Cubic GeCoSi from first principles

This crystal was derived from HfCoSi (F-43m; itself made from CoSi2 by substitution) by replacing Hf by Ge.

PBEsol: plane-wave DFT (VASP), gave the structure
SevenNet-0: machine-learned potential, relaxed for itself

Computing times, on virtual CPUs of a shared server
Method | k-points | One run
PBEsol (VASP) | 10×10×10 | 15 s on 1 CPU
MS2 (VASP) | 10×10×10 | 61 s on 1 CPU
SevenNet-0 | n/a | under 1 s on 1 CPU
One run is the wall time to compute the 3-atom cell from scratch, at fixed geometry with those k-points, plus any analysis of its bands, orbitals and charges, which differs between methods.

The properties listed below are for a state with no moment on Co. The plasma energy is the unscreened one, from the bands' slopes on the Fermi surface, which was sampled on a fine grid of its own, and not on the k-mesh. It is not the plasmon's energy, which is shifted by transitions between bands. Among metals that have been measured, Drude fits to optical data mostly come within 10% of such values for simple and noble metals. They are up to about 40% lower for transition metals and their compounds, and lower still for strongly correlated ones. The product ρλ of resistivity and mean free path follows from the Fermi surface alone, which was sampled on a fine grid of its own, and not on the k-mesh. It assumes one mean free path λ for all electrons, and gives neither ρ nor λ by itself. The smaller it is, the less resistivity a thin film's or wire's surfaces add. As a guide to real films it is rough: among metals that have been measured, fits to resistivity against thickness match it for some, and are larger for most, at times tenfold.

{"space_group": "F-43m (No. 216)", "abc_angstrom": [5.449, 5.449, 5.449], "angles": [90, 90, 90], "sites": [["Si", "4c", 0.25, 0.25, 0.25], ["Co", "4a", 0, 0, 0], ["Ge", "4d", 0.25, 0.25, 0.75]]}

At 0 K, PBEsol finds no imaginary vibration at the zone centre.

Method | Formation energy (eV/atom) | Volume per atom (Å³) | Drude plasma energy (mean over directions), in eV | Resistivity times mean free path, ρλ (mean over directions), in 10⁻¹⁶ Ω m²
PBEsol | −0.353 | 13.48 | 6.18 | 8.76
SevenNet-0 | −0.312 | 13.84 | n/a | n/a

It has no band gap in PBEsol.